BaMnSe2O7 (Ama2)

The starting structure is that of BaZnTe2O7 (Ama2), with Zn replaced by Mn, and Te replaced by Se.

Method
VASP relaxed the atoms and the lattice in PBE+U, with PBE PAW potentials (O, Mn_pv, Se, Ba_sv_GW), a 520 eV cutoff, Gaussian smearing of 0.05 eV, U = 3.9 eV on Mn d and 4×3×3 k-points along the computed cell's own vectors. r2SCAN was run once at that geometry, with no U, from the same starting spins. The spins are collinear and spin–orbit coupling is left out, so no moment has an orbital part. An atom's moment is the part within a sphere round it, so the atoms' moments needn't add up to the cell's. In a test, such moments on V to Ni lay typically 0.2 to 0.4 μB from measured ordered moments. In a test, a search of spin orders like the one below ended with antiparallel spins for three in four known antiferromagnets, and with parallel ones for seven in eight ferromagnets.

Computing times, on virtual CPUs of a shared server
Method | k-points | Work | Runs | Total CPU time
PBE+U (VASP) | 4×3×3 | 1 cell of 22 atoms, relaxed | 6 | 1.8 h
r2SCAN (VASP) | 4×3×3 | 1 cell of 22 atoms, fixed geometry | 1 | 57 min
A total includes any relaxation, mostly from another method's geometry, and further runs for band edges, spin states, other properties or references, whose cells and meshes can differ.

A machine-learned potential finds that the relaxed structure, once disturbed, distorts and gains about 14 meV per atom or more. The PBE+U formation energy is against the pure elements, each relaxed by the same method but with no U on Mn. It includes the fitted corrections of Wang et al. (2021) that the Materials Project uses: −0.687 eV for each O and −1.668 eV for each Mn. In a test on known compounds, such values lay typically 0.05 eV per atom from measured enthalpies, and over 0.18 in one case of ten. It doesn't show whether the crystal is stable against other compounds.

Results
Property | Method and value
Net spin moment of the 22-atom cell | PBE+U gives 0.00 μB, r2SCAN gives 0.00 μB
Formation energy | PBE+U gives −1.793 eV/atom
Volume | PBE+U gives 14.44 Å³ per atom

In PBE+U the state given has antiparallel spins that cancel, and a gap at the computed k-points. Its spins started with sizes of 5 μB on Mn. The crystal was first relaxed from a start with parallel spins, and one other pattern of signs was then tried at that geometry. That lay 3 meV per atom of Mn below the first state, so it was relaxed in its turn and is the one given. The first had parallel spins, with a net moment of 8.50 μB for this cell. So small a difference leaves the true order open. The relaxation kept the symmetry of the atoms and their starting spins. Any distortions of under 0.02 Å were then averaged out.

Structure
The crystal is orthorhombic (Ama2). Its 22-atom cell in extended XYZ format, in Å:
22
Lattice="5.4349 0 0 0 7.6269 3.8323 0 -7.6269 3.8323" pbc="T T T"
O 4.076 -2.383 6.367
O 1.359 2.383 6.367
O 2.691 -2.279 4.209
O 2.744 2.279 4.209
O 0.026 -2.279 4.209
O 5.408 2.279 4.209
O 4.076 -0.225 2.526
O 1.359 0.225 2.526
O 2.778 -2.324 1.423
O 2.657 2.324 1.423
O 5.374 -2.324 1.423
O 0.06 2.324 1.423
O 2.717 0 0.117
O 0 0 0.117
Mn 4.076 1.865 2.713
Mn 1.359 -1.865 2.713
Se 4.076 -1.048 1.03
Se 1.359 1.048 1.03
Se 4.076 -1.471 4.913
Se 1.359 1.471 4.913
Ba 4.076 -4.544 2.904
Ba 1.359 4.544 2.904

Spin moments in μB, in the same order of atoms:
PBE+U: 0.00 0.00 0.02 −0.02 0.02 −0.02 0.04 −0.04 0.05 −0.05 0.05 −0.05 0.00 0.00 4.10 −4.10 −0.03 0.03 −0.02 0.02 0.00 0.00
r2SCAN: 0.00 0.00 0.01 −0.01 0.01 −0.01 0.06 −0.06 0.02 −0.02 0.02 −0.02 0.00 0.00 3.91 −3.91 −0.03 0.03 −0.02 0.02 0.00 0.00